Relaxed structures: Sc5Sb

Hydrostatic pressure was applied to Sc5Sb. The atoms and the lattice relaxed at each pressure.

Sc5Sb (Cmmm), at 0.5 GPa, relaxed in r2SCAN (VASP):
{"group": "Cmmm", "cell": {"a": 4.439, "b": 14.088, "c": 4.478}, "sites": [["Sb", "2c", 0, 0.5, 0.5], ["Sc", "2a", 0, 0, 0], ["Sc", "4i", 0, 0.328, 0], ["Sc", "4j", 0, 0.1618, 0.5]]}

Sc5Sb (Cmmm), at 0.5 GPa, relaxed in PBEsol (VASP):
{"group": "Cmmm", "cell": {"a": 4.421, "b": 13.634, "c": 4.43}, "sites": [["Sb", "2c", 0, 0.5, 0.5], ["Sc", "2a", 0, 0, 0], ["Sc", "4i", 0, 0.3291, 0], ["Sc", "4j", 0, 0.1613, 0.5]]}

Sc5Sb (Cmmm), at 1 GPa, relaxed in r2SCAN (VASP):
{"group": "Cmmm", "cell": {"a": 4.432, "b": 14.045, "c": 4.466}, "sites": [["Sb", "2c", 0, 0.5, 0.5], ["Sc", "2a", 0, 0, 0], ["Sc", "4i", 0, 0.328, 0], ["Sc", "4j", 0, 0.1617, 0.5]]}

Sc5Sb (Cmmm), at 1 GPa, relaxed in PBEsol (VASP):
{"group": "Cmmm", "cell": {"a": 4.413, "b": 13.592, "c": 4.418}, "sites": [["Sb", "2c", 0, 0.5, 0.5], ["Sc", "2a", 0, 0, 0], ["Sc", "4i", 0, 0.3291, 0], ["Sc", "4j", 0, 0.1613, 0.5]]}

Sc5Sb (Cmmm), at 2 GPa, relaxed in r2SCAN (VASP):
{"group": "Cmmm", "cell": {"a": 4.42, "b": 13.959, "c": 4.44}, "sites": [["Sb", "2c", 0, 0.5, 0.5], ["Sc", "2a", 0, 0, 0], ["Sc", "4i", 0, 0.328, 0], ["Sc", "4j", 0, 0.1615, 0.5]]}

Sc5Sb (Cmmm), at 2 GPa, relaxed in PBEsol (VASP):
{"group": "Cmmm", "cell": {"a": 4.396, "b": 13.52, "c": 4.396}, "sites": [["Sb", "2c", 0, 0.5, 0.5], ["Sc", "2a", 0, 0, 0], ["Sc", "4i", 0, 0.3293, 0], ["Sc", "4j", 0, 0.1613, 0.5]]}
